HgNi2As2O8 (Fddd)

The starting structure is that of Pd2HgP2O8 (Fddd), with Pd replaced by Ni, and P replaced by As.

Method
VASP relaxed the atoms and the lattice in PBE+U, with PBE PAW potentials (O, Ni_pv, As, Hg), a 520 eV cutoff, Gaussian smearing of 0.05 eV, U = 6.2 eV on Ni d and 4×4×4 k-points along the computed cell's own vectors. r2SCAN was run once at that geometry, with no U, from the same starting spins. The spins are collinear and spin–orbit coupling is left out, so no moment has an orbital part. An atom's moment is the part within a sphere round it, so the atoms' moments needn't add up to the cell's. In a test, such moments on V to Ni lay typically 0.2 to 0.4 μB from measured ordered moments. In a test, a search of spin orders like the one below ended with antiparallel spins for three in four known antiferromagnets, and with parallel ones for seven in eight ferromagnets.

Computing times, on virtual CPUs of a shared Intel Xeon server
Method | k-points | Work | Runs | Total CPU time
PBE+U (VASP) | 4×4×4 | 1 cell of 26 atoms, relaxed | 6 | 43 h
r2SCAN (VASP) | 4×4×4 | 1 cell of 26 atoms, fixed geometry | 1 | 4.4 h
A total includes any relaxation, mostly from another method's geometry, and further runs for band edges, spin states, other properties or references, whose cells and meshes can differ.

A machine-learned potential finds that the relaxed structure, once disturbed, distorts and gains about 19 meV per atom or more. The PBE+U formation energy is against the pure elements, each relaxed by the same method but with no U on Ni. It includes the fitted corrections of Wang et al. (2021) that the Materials Project uses: −0.687 eV for each O and −2.541 eV for each Ni. In a test on known compounds, such values lay typically 0.05 eV per atom from measured enthalpies, and over 0.18 in one case of ten. It doesn't show whether the crystal is stable against other compounds.

Structure
The crystal is orthorhombic (Fddd). Its 26-atom cell in fractional coordinates:
a, b, c = 10.301, 8.775, 7.201 Å; α, β, γ = 79.63°, 56.92°, 43.45°
O 0.6855 0.0921 0.8131
O 0.4094 0.8131 0.0921
O 0.8131 0.4094 0.6855
O 0.0921 0.6855 0.4094
O 0.5645 0.158 0.4369
O 0.8406 0.4369 0.158
O 0.4369 0.8406 0.5645
O 0.158 0.5645 0.8406
O 0.1201 0.9062 0.6067
O 0.367 0.6067 0.9062
O 0.6067 0.367 0.1201
O 0.9062 0.1201 0.367
O 0.1299 0.3438 0.6433
O 0.883 0.6433 0.3438
O 0.6433 0.883 0.1299
O 0.3438 0.1299 0.883
Ni 0.125 0.625 0.125
Ni 0.125 0.125 0.625
Ni 0.125 0.125 0.125
Ni 0.625 0.125 0.125
As 0.9537 0.9537 0.5463
As 0.5463 0.5463 0.9537
As 0.2963 0.2963 0.7037
As 0.7037 0.7037 0.2963
Hg 0.75 0.75 0.75
Hg 0.5 0.5 0.5

Spin moments in μB, in the same order of atoms:
PBE+U: 0.02 −0.02 −0.02 0.02 0.02 −0.02 −0.02 0.02 −0.03 0.03 0.03 −0.03 −0.03 0.03 0.03 −0.03 1.79 −1.79 −1.79 1.79 0.00 0.00 0.00 0.00 0.00 0.00
r2SCAN: 0.04 −0.04 −0.04 0.04 0.04 −0.04 −0.04 0.04 −0.06 0.06 0.06 −0.06 −0.06 0.06 0.06 −0.06 1.69 −1.69 −1.69 1.69 0.00 0.00 0.00 0.00 0.00 0.00

Results
Net spin moment of the 26-atom cell: PBE+U gives 0.00 μB, r2SCAN gives 0.00 μB
Formation energy: PBE+U gives −1.336 eV/atom
Volume: PBE+U gives 13.37 Å³ per atom

In PBE+U the state given has antiparallel spins that cancel, and a gap at the computed k-points. Its spins started with sizes of 3 μB on Ni. The crystal was first relaxed from a start with parallel spins, and two other patterns of signs were then tried at that geometry. The lower lay 3 meV per atom of Ni below the first state, so it was relaxed in its turn and is the one given. The first had parallel spins, with a net moment of 8.00 μB for this cell. So small a difference leaves the true order open. The relaxation kept the symmetry of the atoms and their starting spins. Any distortions of under 0.02 Å were then averaged out.